Relaxed structures: Au3Ag

One point defect at a time was put into Au3Ag: Ag vacancy; Au vacancy. The perfect cell has 24 atoms. Its lattice was held, and the atoms relaxed.

Au3Ag (P63/mmc), relaxed in r2SCAN (VASP):
{"group": "P6_3/mmc", "cell": {"a": 5.772, "c": 4.863}, "sites": [["Ag", "2c", "1/3", "2/3", 0.25], ["Au", "6h", 0.1671, 0.3341, 0.75]]}

Au3Ag (P63/mmc), relaxed in PBEsol (VASP):
{"group": "P6_3/mmc", "cell": {"a": 5.708, "c": 4.791}, "sites": [["Ag", "2c", "1/3", "2/3", 0.25], ["Au", "6h", 0.167, 0.334, 0.75]]}

Au3Ag (P63/mmc), relaxed in TM (VASP):
{"group": "P6_3/mmc", "cell": {"a": 5.737, "c": 4.779}, "sites": [["Ag", "2c", "1/3", "2/3", 0.25], ["Au", "6h", 0.167, 0.334, 0.75]]}

Au3Ag (P63/mmc), relaxed in LDA (SIESTA):
{"group": "P6_3/mmc", "cell": {"a": 5.699, "c": 4.745}, "sites": [["Ag", "2d", "1/3", "2/3", 0.75], ["Au", "6h", 0.1671, 0.3343, 0.25]]}

A neutral Ag vacancy in Au3Ag (P63/mmc), 24-atom cell, relaxed in r2SCAN (VASP):
{"group": "R32", "cell": {"a": 9.997, "c": 14.588}, "sites": [["Ag", "6c", 0, 0, 0.1678], ["Ag", "9d", 0, 0.3337, 0], ["Au", "9d", 0, 0.8331, 0], ["Au", "9e", 0, 0.4992, 0.5], ["Au", "18f", 0.0005, 0.8355, 0.3356], ["Au", "18f", 0.0061, 0.5029, 0.1668]]}

A neutral Ag vacancy in Au3Ag (P63/mmc), 24-atom cell, relaxed in PBEsol (VASP):
{"group": "R32", "cell": {"a": 9.887, "c": 14.372}, "sites": [["Ag", "6c", 0, 0, 0.1675], ["Ag", "9d", 0, 0.3337, 0], ["Au", "9d", 0, 0.8331, 0], ["Au", "9e", 0, 0.4993, 0.5], ["Au", "18f", 0.0005, 0.8354, 0.3354], ["Au", "18f", 0.0056, 0.5027, 0.1667]]}

A neutral Ag vacancy in Au3Ag (P63/mmc), 24-atom cell, relaxed in TM (VASP):
{"group": "R32", "cell": {"a": 9.937, "c": 14.338}, "sites": [["Ag", "6c", 0, 0, 0.1674], ["Ag", "9d", 0, 0.3334, 0], ["Au", "9d", 0, 0.833, 0], ["Au", "9e", 0, 0.4994, 0.5], ["Au", "18f", 0.0006, 0.8355, 0.3353], ["Au", "18f", 0.0052, 0.5024, 0.1667]]}

A neutral Ag vacancy in Au3Ag (P63/mmc), 24-atom cell, relaxed in LDA (SIESTA):
{"group": "R32", "cell": {"a": 9.871, "c": 14.236}, "sites": [["Ag", "6c", 0, 0, 0.1679], ["Ag", "9d", 0, 0.3334, 0], ["Au", "9d", 0, 0.8333, 0], ["Au", "9e", 0, 0.4998, 0.5], ["Au", "18f", 0.0007, 0.836, 0.3358], ["Au", "18f", 0.0057, 0.5024, 0.1666]]}

A neutral Au vacancy in Au3Ag (P63/mmc), 24-atom cell, relaxed in r2SCAN (VASP):
23
Lattice="5.7719 0 4.8625 -2.8859 4.9986 4.8625 -2.8859 -4.9986 4.8625" pbc="T T T"
Au -1.452 0.83 3.634
Au 1.466 0.831 3.634
Au -0.033 -1.682 3.666
Ag 2.885 1.702 6.014
Au -2.886 -3.309 6.078
Ag 0.001 -3.297 6.142
Au -1.436 -0.823 6.098
Au 1.436 -0.825 6.108
Au 4.32 -0.831 6.084
Ag -2.886 1.672 6.078
Au 0.016 1.671 6.073
Au -1.434 4.167 6.072
Au 1.42 -4.167 8.522
Ag -2.794 -1.678 8.51
Ag 2.794 -1.678 8.509
Au -4.319 0.83 8.522
Au -1.418 0.799 8.504
Au 1.418 0.799 8.515
Ag 0 3.32 8.509
Au 2.919 3.316 8.491
Au -1.436 -0.825 10.911
Au 1.436 -0.823 10.921
Au -0.016 1.671 10.945

A neutral Au vacancy in Au3Ag (P63/mmc), 24-atom cell, relaxed in PBEsol (VASP):
23
Lattice="5.7081 0 4.7905 -2.8541 4.9434 4.7905 -2.8541 -4.9434 4.7905" pbc="T T T"
Au -0.026 -1.66 3.609
Au -1.434 0.822 3.583
Au 1.447 0.827 3.585
Ag 2.853 1.677 5.933
Au -2.854 -3.277 5.988
Ag 0.001 -3.266 6.044
Au -1.421 -0.818 6.009
Au 1.42 -0.819 6.015
Au 4.273 -0.823 5.992
Ag -2.854 1.651 5.988
Au 0.012 1.65 5.985
Au -1.419 4.121 5.984
Au 1.407 -4.116 8.391
Ag -2.775 -1.656 8.383
Ag 2.775 -1.656 8.384
Au -4.274 0.822 8.393
Au -1.406 0.793 8.382
Au 1.406 0.793 8.384
Ag 0 3.287 8.383
Au 2.88 3.283 8.367
Au -1.42 -0.819 10.752
Au 1.421 -0.818 10.757
Au -0.012 1.65 10.782

A neutral Au vacancy in Au3Ag (P63/mmc), 24-atom cell, relaxed in TM (VASP):
23
Lattice="5.7371 0 4.7795 -2.8685 4.9685 4.7795 -2.8685 -4.9685 4.7795" pbc="T T T"
Au -0.018 -1.663 3.598
Au -1.441 0.83 3.578
Au 1.455 0.844 3.579
Ag 2.865 1.679 5.931
Au -2.869 -3.301 5.974
Ag 0.003 -3.29 6.017
Au -1.427 -0.83 5.996
Au 1.424 -0.828 6.001
Au 4.294 -0.829 5.977
Ag -2.869 1.654 5.974
Au 0.007 1.657 5.973
Au -1.425 4.14 5.972
Au 1.414 -4.125 8.37
Ag -2.804 -1.66 8.363
Ag 2.804 -1.66 8.365
Au -4.296 0.83 8.371
Au -1.414 0.799 8.364
Au 1.414 0.799 8.364
Ag 0 3.31 8.364
Au 2.887 3.305 8.351
Au -1.424 -0.828 10.727
Au 1.427 -0.83 10.732
Au -0.007 1.657 10.755

A neutral Au vacancy in Au3Ag (P63/mmc), 24-atom cell, relaxed in LDA (SIESTA):
23
Lattice="5.6989 0 4.7452 -2.8495 4.9354 4.7452 -2.8495 -4.9354 4.7452" pbc="T T T"
Au -0.019 -1.655 3.579
Au -1.436 0.823 3.551
Au 1.448 0.842 3.554
Au -2.849 -3.278 5.932
Au 4.265 -0.825 5.935
Ag -2.849 1.643 5.932
Au 0.005 1.649 5.928
Ag 2.845 1.672 5.877
Au -1.416 4.111 5.929
Ag 0.004 -3.264 5.986
Au -1.415 -0.827 5.961
Au 1.412 -0.824 5.967
Au 1.402 -4.093 8.31
Ag -2.775 -1.649 8.301
Ag 2.775 -1.649 8.307
Au -4.263 0.823 8.312
Au -1.402 0.791 8.305
Au 1.402 0.791 8.303
Ag 0 3.291 8.304
Au 2.869 3.28 8.284
Au -1.412 -0.824 10.642
Au 1.415 -0.827 10.647
Au -0.005 1.649 10.68
